Relaxed structures: CdSn3S3Te

In CdSn3S3Te, every Sn atom was replaced by Zn or Hg. Each began in the structure of CdSn3S3Te, and the atoms and the lattice relaxed within its symmetry.

CdSn3S3Te (Pmm2), unstable to distortion according to a learned potential, relaxed in PBEsol (VASP):
{"group": "Pmm2", "cell": {"a": 4.088, "b": 5.922, "c": 8.159}, "sites": [["Cd", "1a", 0, 0, 0.0246], ["S", "1b", 0, 0.5, 0.0072], ["S", "1b", 0, 0.5, 0.5058], ["S", "1c", 0.5, 0, 0.2367], ["Sn", "1a", 0, 0, 0.4824], ["Sn", "1d", 0.5, 0.5, 0.2351], ["Sn", "1d", 0.5, 0.5, 0.7424], ["Te", "1c", 0.5, 0, 0.7659]]}

CdZn3S3Te (Pmm2), held on the lattice of CdSn3S3Te, relaxed in PBEsol (VASP):
{"group": "Pmm2", "cell": {"a": 4.088, "b": 5.922, "c": 8.161}, "sites": [["Cd", "1a", 0, 0, 0.0173], ["S", "1b", 0, 0.5, 0.0809], ["S", "1b", 0, 0.5, 0.5269], ["S", "1c", 0.5, 0, 0.2948], ["Te", "1c", 0.5, 0, 0.7637], ["Zn", "1a", 0, 0, 0.4541], ["Zn", "1d", 0.5, 0.5, 0.2069], ["Zn", "1d", 0.5, 0.5, 0.6553]]}
